Relaxed structures: Ag2HgI4

In Ag2HgI4, every Ag atom was replaced by Na or Cu. Each began in the structure of Ag2HgI4, and the atoms and the lattice relaxed within its symmetry.

Ag2HgI4 (P-42m), relaxed in r2SCAN (VASP):
{"group": "P-42m", "cell": {"a": 6.493, "c": 6.374}, "sites": [["Ag", "2f", 0, 0.5, 0.5], ["Hg", "1a", 0, 0, 0], ["I", "4n", 0.2623, 0.2623, 0.2384]]}

Ag2HgI4 (P-42m), relaxed in LDA (SIESTA):
{"group": "P-42m", "cell": {"a": 6.134, "c": 6.108}, "sites": [["Ag", "2f", 0, 0.5, 0.5], ["Hg", "1a", 0, 0, 0], ["I", "4n", 0.2776, 0.2776, 0.2265]]}

Na2HgI4 (P-42m), relaxed in PBEsol (VASP):
{"group": "P-42m", "cell": {"a": 7.666, "c": 5.013}, "sites": [["Hg", "1a", 0, 0, 0], ["I", "4n", 0.2413, 0.2413, 0.2135], ["Na", "2f", 0, 0.5, 0.5]]}

Cu2HgI4 (P-42m), relaxed in r2SCAN (VASP):
{"group": "P-42m", "cell": {"a": 6.095, "c": 6.332}, "sites": [["Cu", "2f", 0, 0.5, 0.5], ["Hg", "1a", 0, 0, 0], ["I", "4n", 0.2658, 0.2658, 0.2669]]}

Cu2HgI4 (P-42m), relaxed in LDA (SIESTA):
{"group": "P-42m", "cell": {"a": 5.883, "c": 6.003}, "sites": [["Cu", "2f", 0, 0.5, 0.5], ["Hg", "1a", 0, 0, 0], ["I", "4n", 0.2758, 0.2758, 0.2555]]}

Na2HgI4 (P-42m), held on the lattice of Ag2HgI4, relaxed in r2SCAN (VASP):
{"group": "P-42m", "cell": {"a": 6.493, "c": 6.373}, "sites": [["Hg", "1a", 0, 0, 0], ["I", "4n", 0.2684, 0.2684, 0.214], ["Na", "2f", 0, 0.5, 0.5]]}

Na2HgI4 (P-42m), held on the lattice of Ag2HgI4, relaxed in PBEsol (VASP):
{"group": "P-42m", "cell": {"a": 6.347, "c": 6.284}, "sites": [["Hg", "1a", 0, 0, 0], ["I", "4n", 0.2749, 0.2749, 0.2074], ["Na", "2f", 0, 0.5, 0.5]]}

Na2HgI4 (P-42m), held on the lattice of Ag2HgI4, relaxed in LDA (SIESTA):
{"group": "P-42m", "cell": {"a": 6.134, "c": 6.108}, "sites": [["Hg", "1a", 0, 0, 0], ["I", "4n", 0.2823, 0.2823, 0.2067], ["Na", "2f", 0, 0.5, 0.5]]}
